Relaxed structures: IrSn2

In IrSn2, one Sn atom in 16 was replaced by Pd or W. All runs used one cell of 24 atoms, in which the atoms and the lattice relaxed.

IrSn2 (Fm-3m), relaxed in GAM (VASP):
{"group": "Fm-3m", "cell": {"a": 6.443}, "sites": [["Ir", "4a", 0, 0, 0], ["Sn", "8c", 0.25, 0.25, 0.25]]}

IrSn2 (Fm-3m), relaxed in HSE03 (our DFT code):
{"group": "Fm-3m", "cell": {"a": 6.348}, "sites": [["Ir", "4a", 0, 0, 0], ["Sn", "8c", 0.25, 0.25, 0.25]]}

Pd substituting for Sn in IrSn2 (Fm-3m), 1 in 16, relaxed in r2SCAN (our DFT code):
{"group": "F-43m", "cell": {"a": 12.681}, "sites": [["Ir", "16e", 0.125, 0.125, 0.625], ["Ir", "16e", 0.1268, 0.1268, 0.1268], ["Pd", "4a", 0, 0, 0], ["Sn", "4b", 0, 0, 0.5], ["Sn", "4c", 0.25, 0.25, 0.25], ["Sn", "4d", 0.25, 0.25, 0.75], ["Sn", "24f", 0, 0, 0.244], ["Sn", "24g", 0.0002, 0.25, 0.75]]}

Pd substituting for Sn in IrSn2 (Fm-3m), 1 in 16, relaxed in PBEsol (our DFT code):
{"group": "F-43m", "cell": {"a": 12.639}, "sites": [["Ir", "16e", 0.1248, 0.1248, 0.6248], ["Ir", "16e", 0.1266, 0.1266, 0.1266], ["Pd", "4a", 0, 0, 0], ["Sn", "4b", 0, 0, 0.5], ["Sn", "4c", 0.25, 0.25, 0.25], ["Sn", "4d", 0.25, 0.25, 0.75], ["Sn", "24f", 0, 0, 0.2436], ["Sn", "24g", 0.0001, 0.25, 0.75]]}

Pd substituting for Sn in IrSn2 (Fm-3m), 1 in 16, relaxed in GAM (VASP):
{"group": "F-43m", "cell": {"a": 12.86}, "sites": [["Ir", "16e", 0.125, 0.125, 0.625], ["Ir", "16e", 0.1272, 0.1272, 0.1272], ["Pd", "4a", 0, 0, 0], ["Sn", "4b", 0, 0, 0.5], ["Sn", "4c", 0.25, 0.25, 0.25], ["Sn", "4d", 0.25, 0.25, 0.75], ["Sn", "24f", 0, 0, 0.2448], ["Sn", "24g", 0.0001, 0.25, 0.75]]}

Pd substituting for Sn in IrSn2 (Fm-3m), 1 in 16, relaxed in r2SCAN+SOC (our DFT code):
{"group": "F-43m", "cell": {"a": 12.675}, "sites": [["Ir", "16e", 0.125, 0.125, 0.625], ["Ir", "16e", 0.1265, 0.1265, 0.1265], ["Pd", "4a", 0, 0, 0], ["Sn", "4b", 0, 0, 0.5], ["Sn", "4c", 0.25, 0.25, 0.25], ["Sn", "4d", 0.25, 0.25, 0.75], ["Sn", "24f", 0, 0, 0.2443], ["Sn", "24g", 0.0003, 0.25, 0.75]]}

Pd substituting for Sn in IrSn2 (Fm-3m), 1 in 16, relaxed in HSE06 (our DFT code):
{"group": "F-43m", "cell": {"a": 12.635}, "sites": [["Ir", "16e", 0.125, 0.125, 0.625], ["Ir", "16e", 0.1269, 0.1269, 0.1269], ["Pd", "4a", 0, 0, 0], ["Sn", "4b", 0, 0, 0.5], ["Sn", "4c", 0.25, 0.25, 0.25], ["Sn", "4d", 0.25, 0.25, 0.75], ["Sn", "24f", 0, 0, 0.2444], ["Sn", "24g", 0.0002, 0.25, 0.75]]}

Pd substituting for Sn in IrSn2 (Fm-3m), 1 in 16, relaxed in HSE03 (our DFT code):
{"group": "F-43m", "cell": {"a": 12.655}, "sites": [["Ir", "16e", 0.125, 0.125, 0.625], ["Ir", "16e", 0.1271, 0.1271, 0.1271], ["Pd", "4a", 0, 0, 0], ["Sn", "4b", 0, 0, 0.5], ["Sn", "4c", 0.25, 0.25, 0.25], ["Sn", "4d", 0.25, 0.25, 0.75], ["Sn", "24f", 0, 0, 0.244], ["Sn", "24g", 0.0002, 0.25, 0.75]]}

W substituting for Sn in IrSn2 (Fm-3m), 1 in 16, relaxed in r2SCAN (our DFT code):
{"group": "F-43m", "cell": {"a": 12.682}, "sites": [["Ir", "16e", 0.1168, 0.1168, 0.1168], ["Ir", "16e", 0.124, 0.124, 0.624], ["Sn", "4b", 0, 0, 0.5], ["Sn", "4c", 0.25, 0.25, 0.25], ["Sn", "4d", 0.25, 0.25, 0.75], ["Sn", "24f", 0, 0, 0.2491], ["Sn", "24g", 0.0014, 0.25, 0.25], ["W", "4a", 0, 0, 0]]}

W substituting for Sn in IrSn2 (Fm-3m), 1 in 16, relaxed in PBEsol (our DFT code):
{"group": "F-43m", "cell": {"a": 12.649}, "sites": [["Ir", "16e", 0.1166, 0.1166, 0.1166], ["Ir", "16e", 0.1237, 0.1237, 0.6237], ["Sn", "4b", 0, 0, 0.5], ["Sn", "4c", 0.25, 0.25, 0.25], ["Sn", "4d", 0.25, 0.25, 0.75], ["Sn", "24f", 0, 0, 0.249], ["Sn", "24g", 0.0014, 0.25, 0.25], ["W", "4a", 0, 0, 0]]}

W substituting for Sn in IrSn2 (Fm-3m), 1 in 16, relaxed in GAM (VASP):
{"group": "F-43m", "cell": {"a": 12.832}, "sites": [["Ir", "16e", 0.1168, 0.1168, 0.1168], ["Ir", "16e", 0.1239, 0.1239, 0.6239], ["Sn", "4b", 0, 0, 0.5], ["Sn", "4c", 0.25, 0.25, 0.25], ["Sn", "4d", 0.25, 0.25, 0.75], ["Sn", "24f", 0, 0, 0.2485], ["Sn", "24g", 0.0013, 0.25, 0.25], ["W", "4a", 0, 0, 0]]}

W substituting for Sn in IrSn2 (Fm-3m), 1 in 16, relaxed in r2SCAN+SOC (our DFT code):
{"group": "F-43m", "cell": {"a": 12.677}, "sites": [["Ir", "16e", 0.1171, 0.1171, 0.1171], ["Ir", "16e", 0.1241, 0.1241, 0.6241], ["Sn", "4b", 0, 0, 0.5], ["Sn", "4c", 0.25, 0.25, 0.25], ["Sn", "4d", 0.25, 0.25, 0.75], ["Sn", "24f", 0, 0, 0.249], ["Sn", "24g", 0.0012, 0.25, 0.25], ["W", "4a", 0, 0, 0]]}

W substituting for Sn in IrSn2 (Fm-3m), 1 in 16, relaxed in HSE06 (our DFT code):
{"group": "F-43m", "cell": {"a": 12.634}, "sites": [["Ir", "16e", 0.1169, 0.1169, 0.1169], ["Ir", "16e", 0.124, 0.124, 0.624], ["Sn", "4b", 0, 0, 0.5], ["Sn", "4c", 0.25, 0.25, 0.25], ["Sn", "4d", 0.25, 0.25, 0.75], ["Sn", "24f", 0, 0, 0.249], ["Sn", "24g", 0.0015, 0.25, 0.25], ["W", "4a", 0, 0, 0]]}

W substituting for Sn in IrSn2 (Fm-3m), 1 in 16, relaxed in HSE03 (our DFT code):
{"group": "F-43m", "cell": {"a": 12.65}, "sites": [["Ir", "16e", 0.1169, 0.1169, 0.1169], ["Ir", "16e", 0.124, 0.124, 0.624], ["Sn", "4b", 0, 0, 0.5], ["Sn", "4c", 0.25, 0.25, 0.25], ["Sn", "4d", 0.25, 0.25, 0.75], ["Sn", "24f", 0, 0, 0.249], ["Sn", "24g", 0.0015, 0.25, 0.25], ["W", "4a", 0, 0, 0]]}
